Crystal record: Pb2ZnSeTe2 (P-3m1)

Pb2ZnSeTe2 was derived from Pb2CdSeTe2 (P-3m1; itself made from PbTe by substitution) by replacing Cd by Zn.

Method
The DFT code relaxed the cell in PBE, with the DFT code's soft PAW datasets, plane waves to 420 eV, Gaussian smearing of 0.1 eV. A copy was also relaxed with the machine-learned potential PET-OMat-S.

Computing times, on virtual CPUs of a shared Intel Xeon (Granite Rapids) server
Method | k-points | One run
PBE | 9×9×3 | 49 s on 1 CPU
PET-OMat-S | n/a | 1 s on 1 CPU
One run is the wall time to compute the 6-atom cell from scratch, at fixed geometry with those k-points, plus any analysis of its bands, orbitals and charges, which differs between methods.

A machine-learned potential finds that this structure, once disturbed, distorts and gains at least 68 meV per atom. The density of states is a broadened average over interpolated bands, and can be 20% or more from the value at the Fermi level itself. The orbitals' densities at the program's own Fermi level add up to more than the PBE density of states. Two such values in three are over 10% too low, and some by half. PBE: This metal's shear constants change too much with the k-mesh or smearing to give.

Structure
The crystal is trigonal (P-3m1). Its primitive cell in POSCAR format:
Pb2ZnSeTe2
1.0
4.3545 0 0
-2.1773 3.7711 0
0 0 10.819
Se Zn Te Pb
1 1 2 2
Direct
0 0 0
0 0 0.5
0.6667 0.3333 0.6412
0.3333 0.6667 0.3588
0.3333 0.6667 0.8343
0.6667 0.3333 0.1657

Stability
At 0 K, PBE finds it unstable, with imaginary vibration at the zone centre (down to 32i cm⁻¹).

Properties
Property | Method and value
Formation energy (eV/atom) | PBE gives −0.357, PET-OMat-S gives −0.371
Volume per atom (Å³) | PBE gives 29.61, PET-OMat-S gives 29.58
Bulk modulus (GPa) | PBE gives 45
Density of states at E_F (states/eV per atom) | PBE gives 0.03
Highest phonon at Γ (cm⁻¹) | PBE gives 136, PET-OMat-S gives 144

It has no band gap in PBE, and the states at the Fermi level are mainly Te p and Pb p.